Crystal record: PtPdSi2 (Pmc21)

PtPdSi2 was built from PtNiSi2 (Pmc21; itself made from NiSi by substitution) by replacing Ni by Pd.

The geometry is from PBE (420 eV cutoff) under symmetry constraints. Values from the machine-learned potential MACE-MPA-0 follow a separate relaxation.

Computing times, on virtual CPUs of a shared Intel Xeon (Granite Rapids) server
Method | k-points | One run
PBE | 10×6×7 | 3.6 min on 1 CPU
MACE-MPA-0 | n/a | under 1 s on 1 CPU
One run is the wall time to compute the 8-atom cell from scratch, at fixed geometry with those k-points, plus any analysis of its bands, orbitals and charges, which differs between methods.

The density of states is a broadened average over interpolated bands, and can be 20% or more from the value at the Fermi level itself.

The crystal is orthorhombic (Pmc21). Its primitive cell in JSON:
{"lattice_angstrom": [[3.5575, 0.0, 0.0], [0.0, 6.0862, 0.0], [0.0, 0.0, 5.6252]], "species": ["Si", "Si", "Si", "Si", "Pd", "Pd", "Pt", "Pt"], "fractional": [[0.0, 0.3297, 0.1785], [0.5, 0.173, 0.8218], [0.0, 0.6703, 0.6785], [0.5, 0.827, 0.3218], [0.0, 0.054, 0.4997], [0.0, 0.946, 0.9997], [0.5, 0.4388, 0.5], [0.5, 0.5612, 0.0]]}

Property | PBE | MACE-MPA-0
Formation energy (eV/atom) | −0.604 | −0.617
Volume per atom (Å³) | 15.22 | 14.98
Bulk modulus (GPa) | n/a | 166
Density of states within 0.4 eV of E_F (states/eV per atom) | 0.27 | n/a

It has no band gap in PBE.

At 0 K, MACE-MPA-0 finds no imaginary vibration in a supercell of 64 atoms.